Relaxed structures: PdNi3

In PdNi3, every Pd atom was replaced by Fe or Pt. Each began in the structure of PdNi3, and the atoms and the lattice relaxed within its symmetry.

PdNi3 (Pmmm), spin-polarized, relaxed in PBE (VASP):
{"group": "Pmmm", "cell": {"a": 2.619, "b": 3.539, "c": 5.227}, "sites": [["Ni", "1h", 0.5, 0.5, 0.5], ["Ni", "2q", 0, 0, 0.2677], ["Pd", "1f", 0.5, 0.5, 0]]}

FeNi3 (Pmmm), spin-polarized, relaxed in PBE (VASP):
{"group": "Pmmm", "cell": {"a": 2.496, "b": 3.542, "c": 5.021}, "sites": [["Fe", "1f", 0.5, 0.5, 0], ["Ni", "1h", 0.5, 0.5, 0.5], ["Ni", "2q", 0, 0, 0.253]]}

PtNi3 (Pmmm), spin-polarized, relaxed in PBE (VASP):
{"group": "Pmmm", "cell": {"a": 2.641, "b": 3.574, "c": 5.182}, "sites": [["Ni", "1h", 0.5, 0.5, 0.5], ["Ni", "2q", 0, 0, 0.2634], ["Pt", "1f", 0.5, 0.5, 0]]}

FeNi3 (Pmmm), held on the lattice of PdNi3, spin-polarized, relaxed in PBE (VASP):
{"group": "Pmmm", "cell": {"a": 2.619, "b": 3.539, "c": 5.227}, "sites": [["Fe", "1f", 0.5, 0.5, 0], ["Ni", "1h", 0.5, 0.5, 0.5], ["Ni", "2q", 0, 0, 0.2528]]}
